Relaxed structures: Zn2GaAl3O8

One point defect at a time was put into Zn2GaAl3O8: O vacancy (next to 3 Al and 1 Zn); Zn vacancy. The perfect cell has 28 atoms. Its lattice was held, and the atoms relaxed.

Zn2GaAl3O8 (R-3m), relaxed in BLYP (SIESTA):
{"group": "R-3m", "cell": {"a": 5.88, "c": 14.561}, "sites": [["Al", "9d", 0, 0.5, 0.5], ["Ga", "3a", 0, 0, 0], ["O", "6c", 0, 0, 0.2359], ["O", "18h", 0.0325, 0.5163, 0.7583], ["Zn", "6c", 0, 0, 0.3744]]}

A neutral O vacancy (next to 3 Al and 1 Zn) in Zn2GaAl3O8 (R-3m), 28-atom cell, relaxed in PBEsol (Quantum ESPRESSO):
27
Lattice="2.8745 4.9787 0 2.8745 -4.9787 0 0 -3.3191 -9.4928" pbc="T T T"
Ga 2.874 1.66 -9.485
Zn 2.874 -4.979 -8.893
O 2.874 -6.812 -8.126
O 1.287 -4.062 -8.126
O 4.462 -4.062 -8.126
O 2.874 -1.66 -8.115
Al 1.463 -2.475 -7.1
Al 4.286 -2.475 -7.1
Al 2.874 -0.029 -7.1
O 2.874 -3.158 -6.031
O 1.576 -0.91 -6.031
O 4.172 -0.91 -6.031
Zn 2.874 -4.979 -5.302
Ga 2.874 -1.66 -4.695
Zn 2.874 1.66 -4.565
O 1.55 -2.424 -3.455
O 4.199 -2.424 -3.455
O 2.874 -0.131 -3.455
O 2.874 -4.979 -3.354
Al 2.874 -3.318 -2.388
Al 1.438 -0.83 -2.388
Al 4.311 -0.83 -2.388
O 2.874 -1.66 -1.363
O 1.292 0.746 -1.273
O 4.457 0.746 -1.273
O 2.874 3.487 -1.273
Zn 2.874 1.66 -0.623

A neutral O vacancy (next to 3 Al and 1 Zn) in Zn2GaAl3O8 (R-3m), 28-atom cell, relaxed in BLYP (SIESTA):
27
Lattice="2.9401 5.0924 0 2.9401 -5.0924 0 0 -3.3949 -9.7073" pbc="T T T"
Ga 2.94 1.697 -9.703
Zn 2.94 -5.092 -9.082
O 2.94 -6.975 -8.289
O 1.31 -4.151 -8.289
O 4.571 -4.151 -8.289
O 2.94 -1.697 -8.3
Al 1.505 -2.526 -7.268
Al 4.375 -2.526 -7.268
Al 2.94 -0.04 -7.268
O 2.94 -3.225 -6.177
O 1.617 -0.934 -6.177
O 4.263 -0.934 -6.177
Zn 2.94 -5.092 -5.422
Ga 2.94 -1.697 -4.791
Zn 2.94 1.697 -4.708
O 1.596 -2.474 -3.517
O 4.285 -2.474 -3.517
O 2.94 -0.145 -3.517
O 2.94 -5.092 -3.423
Al 2.94 -3.393 -2.443
Al 1.472 -0.85 -2.443
Al 4.408 -0.85 -2.443
O 2.94 -1.697 -1.386
O 1.316 0.76 -1.307
O 4.564 0.76 -1.307
O 2.94 3.573 -1.307
Zn 2.94 1.697 -0.666

A neutral Zn vacancy in Zn2GaAl3O8 (R-3m), 28-atom cell, spin-polarized, relaxed in PBEsol (Quantum ESPRESSO):
27
Lattice="2.8745 4.9787 0 2.8745 -4.9787 0 0 -3.3191 -9.4928" pbc="T T T"
Ga 2.874 1.66 -9.485
Zn 2.874 -4.979 -8.898
O 2.874 -6.791 -8.214
O 1.305 -4.073 -8.214
O 4.444 -4.073 -8.214
O 2.874 -1.66 -8.115
Al 1.438 -2.489 -7.113
Al 4.311 -2.489 -7.113
Al 2.874 -0.001 -7.113
O 2.874 1.66 -6.234
O 2.874 -3.169 -6.057
O 1.568 -0.905 -6.057
O 4.181 -0.905 -6.057
Zn 2.874 -4.979 -5.295
Ga 2.874 -1.66 -4.799
O 1.64 -2.372 -3.432
O 4.109 -2.372 -3.432
O 2.874 -0.235 -3.432
O 2.874 -4.979 -3.342
Al 2.874 -3.329 -2.358
Al 1.429 -0.825 -2.358
Al 4.32 -0.825 -2.358
O 2.874 -1.66 -1.337
O 1.303 0.752 -1.29
O 4.446 0.752 -1.29
O 2.874 3.474 -1.29
Zn 2.874 1.66 -0.578

A neutral Zn vacancy in Zn2GaAl3O8 (R-3m), 28-atom cell, spin-polarized, relaxed in BLYP (SIESTA):
27
Lattice="2.9401 5.0924 0 2.9401 -5.0924 0 0 -3.3949 -9.7073" pbc="T T T"
Ga 2.94 1.697 -9.697
Zn 2.94 -5.092 -9.096
O 2.94 -6.95 -8.395
O 1.331 -4.164 -8.395
O 4.549 -4.164 -8.395
O 2.94 -1.697 -8.294
Al 1.469 -2.547 -7.278
Al 4.411 -2.547 -7.278
Al 2.94 0.001 -7.278
O 2.94 1.697 -6.388
O 2.94 -3.237 -6.204
O 1.607 -0.928 -6.204
O 4.273 -0.928 -6.204
Zn 2.94 -5.092 -5.412
Ga 2.94 -1.697 -4.919
O 1.687 -2.421 -3.496
O 4.193 -2.421 -3.496
O 2.94 -0.25 -3.496
O 2.94 -5.092 -3.41
Al 2.94 -3.406 -2.404
Al 1.46 -0.843 -2.404
Al 4.42 -0.843 -2.404
O 2.94 -1.697 -1.368
O 1.33 0.768 -1.327
O 4.551 0.768 -1.327
O 2.94 3.557 -1.327
Zn 2.94 1.697 -0.596
